Relaxed structures: Sc2InAlN4

In Sc2InAlN4, one Sc atom in 8 was replaced by Sr or Pb. All runs used one cell of 32 atoms, in which the atoms and the lattice relaxed.

Sr substituting for Sc in Sc2InAlN4 (C2/m), 1 in 8, relaxed in PBE (VASP):
32
Lattice="4.2424 -1.6132 5.4562 5.2202 4.8299 -0.0308 -6.2152 1.6255 5.5293" pbc="T T T"
Sc 2.367 3.242 1.356
N 0.99 1.617 1.907
In 4.725 1.626 2.739
In 4.753 4.81 2.699
N 3.265 0.018 3.55
N -1.839 1.511 3.536
N 3.217 3.221 3.516
Sc 1.862 1.62 4.126
Sc 7.115 3.244 4.08
Sc 1.873 4.808 4.123
N 0.394 -0.015 4.866
N 5.459 1.757 4.901
N 0.382 3.21 4.863
N -4.954 1.467 4.99
Al 4.247 3.248 5.446
Al 4.168 0.019 5.507
Al -0.941 1.579 5.464
Al -0.971 4.826 5.495
N 8.088 3.242 6.048
N 2.848 1.593 6.091
N 2.884 4.816 6.057
N -2.282 3.305 6.235
Sc 1.383 -0.017 6.811
Sc 1.391 3.231 6.814
Sc -3.836 1.624 6.873
N -0.079 1.603 7.265
N 5.232 3.235 7.423
N 0.037 4.843 7.479
In -1.476 0.017 8.228
In 3.737 1.619 8.21
N 2.347 3.323 8.941
Sr 0.801 1.614 9.601

Pb substituting for Sc in Sc2InAlN4 (C2/m), 1 in 8, spin-polarized, relaxed in PBE (VASP):
32
Lattice="4.2524 -1.6013 5.4527 5.2433 4.8083 -0.035 -6.2289 1.5986 5.5205" pbc="T T T"
Sc 2.365 3.232 1.343
N 0.997 1.598 1.909
In 4.739 1.611 2.748
In -0.46 3.208 2.726
In 4.78 4.776 2.682
N 3.268 0.005 3.528
N 3.236 3.211 3.497
N -1.847 1.536 3.552
Sc 1.883 1.61 4.122
Sc 7.138 3.225 4.086
Sc 1.886 4.78 4.117
N 0.378 -0.012 4.858
N 5.47 1.725 4.9
N 0.402 3.2 4.853
N -4.986 1.498 4.975
Al -0.943 1.579 5.447
Al 4.245 3.258 5.444
Al 4.2 -0.002 5.487
Al -0.964 4.771 5.484
N 8.107 3.212 6.043
N 2.89 4.787 6.05
N 2.855 1.583 6.087
N -2.259 3.242 6.171
Sc 1.385 -0.007 6.799
Sc 1.391 3.192 6.798
Sc -3.858 1.584 6.86
N -0.08 1.597 7.27
N 5.248 3.233 7.418
N 0.032 4.788 7.463
In -1.478 0.021 8.209
N 2.368 3.255 8.979
Pb 0.865 1.595 9.618
